Relaxed structures: CaGaNO

In CaGaNO, every Ga atom was replaced by Al or In. Each began in the structure of CaGaNO, and the atoms and the lattice relaxed within its symmetry.

CaGaNO (Pca21), relaxed in HSE06 (VASP):
{"group": "Pca2_1", "cell": {"a": 5.915, "b": 7.161, "c": 5.29}, "sites": [["Ca", "4a", 0.069, 0.151, 0.9877], ["Ga", "4a", 0.0869, 0.5993, 0.9924], ["N", "4a", 0.1158, 0.5822, 0.3506], ["O", "4a", 0.0463, 0.1501, 0.4316]]}

CaAlNO (Pca21), relaxed in PBEsol (VASP):
{"group": "Pca2_1", "cell": {"a": 5.808, "b": 7.03, "c": 5.149}, "sites": [["Al", "4a", 0.0855, 0.6006, 0.9908], ["Ca", "4a", 0.0671, 0.1563, 0.9799], ["N", "4a", 0.121, 0.5741, 0.348], ["O", "4a", 0.037, 0.1554, 0.4435]]}

CaAlNO (Pca21), relaxed in r2SCAN (VASP):
{"group": "Pca2_1", "cell": {"a": 5.799, "b": 7.072, "c": 5.148}, "sites": [["Al", "4a", 0.0862, 0.5993, 0.9912], ["Ca", "4a", 0.0654, 0.1577, 0.9768], ["N", "4a", 0.122, 0.5708, 0.3467], ["O", "4a", 0.0326, 0.1573, 0.4475]]}

CaInNO (Pca21), relaxed in PBEsol (VASP):
{"group": "Pca2_1", "cell": {"a": 6.334, "b": 7.241, "c": 5.76}, "sites": [["Ca", "4a", 0.086, 0.1313, 0.0056], ["In", "4a", 0.0876, 0.6108, 0.9934], ["N", "4a", 0.0965, 0.6159, 0.3643], ["O", "4a", 0.0712, 0.1336, 0.3989]]}

CaInNO (Pca21), relaxed in r2SCAN (VASP):
{"group": "Pca2_1", "cell": {"a": 6.372, "b": 7.291, "c": 5.773}, "sites": [["Ca", "4a", 0.0855, 0.1319, 0.0038], ["In", "4a", 0.0879, 0.6104, 0.9937], ["N", "4a", 0.0973, 0.6142, 0.3646], ["O", "4a", 0.07, 0.1351, 0.4001]]}

CaInNO (Pca21), held on the lattice of CaGaNO, relaxed in HSE06 (VASP):
{"group": "Pca2_1", "cell": {"a": 5.916, "b": 7.161, "c": 5.289}, "sites": [["Ca", "4a", 0.0801, 0.1298, 0.9943], ["In", "4a", 0.081, 0.6136, 0.9869], ["N", "4a", 0.0904, 0.6187, 0.375], ["O", "4a", 0.068, 0.1329, 0.406]]}

CaInNO (Pca21), held on the lattice of CaGaNO, relaxed in PBEsol (VASP):
{"group": "Pca2_1", "cell": {"a": 5.898, "b": 7.128, "c": 5.283}, "sites": [["Ca", "4a", 0.0802, 0.1293, 0.9966], ["In", "4a", 0.0794, 0.614, 0.9858], ["N", "4a", 0.0906, 0.6205, 0.3744], ["O", "4a", 0.0699, 0.1311, 0.4054]]}

CaInNO (Pca21), held on the lattice of CaGaNO, relaxed in r2SCAN (VASP):
{"group": "Pca2_1", "cell": {"a": 5.919, "b": 7.187, "c": 5.284}, "sites": [["Ca", "4a", 0.0794, 0.1296, 0.9936], ["In", "4a", 0.0798, 0.6139, 0.9859], ["N", "4a", 0.0904, 0.6192, 0.3757], ["O", "4a", 0.0683, 0.1326, 0.4071]]}
